Relaxed structures: YScSn

Films of YScSn were cut with (001), (100) or (101) faces. Each has the bulk's composition, and bare surfaces. Indices refer to the conventional cell of the ordered crystal (P4/nmm). The in-plane lattice was held at the bulk's, and all atoms relaxed.

The (001) surface of YScSn (P4/nmm), 8.1 Å film, relaxed in r2SCAN (VASP):
6
Lattice="4.4175 0 0 0 4.4175 0 0 0 18.5967" pbc="T T F"
Y 0 2.209 6.596
Sn 2.209 0 7.103
Sc 0 0 9.298
Sc 2.209 2.209 9.298
Sn 0 2.209 11.494
Y 2.209 0 12.001

The (001) surface of YScSn (P4/nmm), 8.1 Å film, relaxed in PBEsol (VASP):
6
Lattice="4.357 0 0 0 4.357 0 0 0 18.5967" pbc="T T F"
Y 0 2.178 6.626
Sn 2.178 0 7.123
Sc 0 0 9.298
Sc 2.178 2.178 9.298
Sn 0 2.178 11.474
Y 2.178 0 11.971

The (100) surface of YScSn (P4/nmm), 10.9 Å film, relaxed in r2SCAN (VASP):
15
Lattice="4.4175 0 0 0 8.1557 0 0 0 21.7139" pbc="T T F"
Sc 0 7.975 6.404
Sn 2.209 6.042 6.5
Y 2.209 2.937 6.593
Sn 0 2.134 8.59
Sc 2.209 8.139 8.646
Y 0 5.356 8.69
Sc 0 0.031 10.857
Y 2.209 2.837 10.857
Sn 2.209 6.053 10.857
Y 0 5.356 13.023
Sn 0 2.134 13.124
Sc 2.209 8.139 13.067
Y 2.209 2.937 15.121
Sn 2.209 6.042 15.214
Sc 0 7.975 15.31

The (100) surface of YScSn (P4/nmm), 10.9 Å film, relaxed in PBEsol (VASP):
15
Lattice="4.357 0 0 0 8.0768 0 0 0 21.7139" pbc="T T F"
Sn 2.178 5.994 6.545
Sc 0 7.923 6.459
Y 2.178 2.911 6.645
Sn 0 2.104 8.624
Y 0 5.289 8.712
Sc 2.178 8.059 8.678
Sc 0 0.02 10.857
Y 2.178 2.808 10.857
Sn 2.178 5.983 10.857
Y 0 5.289 13.002
Sc 2.178 8.059 13.036
Sn 0 2.104 13.09
Y 2.178 2.911 15.069
Sn 2.178 5.994 15.169
Sc 0 7.923 15.255

The (101) surface of YScSn (P4/nmm), 7.7 Å film, relaxed in r2SCAN (VASP):
12
Lattice="9.2752 0 0 0 4.4175 0 0 0 19.9294" pbc="T T F"
Y 1.455 0 7.002
Sc 7.047 0 7.095
Sn 8.827 2.209 7.78
Sn 4.244 0 8.046
Sc 5.937 2.209 8.972
Y 2.464 2.209 9.762
Y 8.769 0 10.168
Sc 5.296 0 10.957
Sn 6.989 2.209 11.884
Sn 2.406 0 12.15
Sc 4.186 2.209 12.835
Y 0.502 2.209 12.928

The (101) surface of YScSn (P4/nmm), 7.7 Å film, relaxed in PBEsol (VASP):
12
Lattice="9.177 0 0 0 4.357 0 0 0 19.9294" pbc="T T F"
Y 1.445 0 7.004
Sc 7.005 0 7.15
Sn 8.771 2.178 7.888
Sn 4.205 0 8.043
Sc 5.881 2.178 8.986
Y 2.441 2.178 9.721
Y 8.673 0 10.208
Sc 5.233 0 10.944
Sn 6.909 2.178 11.887
Sn 2.343 0 12.041
Sc 4.109 2.178 12.78
Y 0.492 2.178 12.925
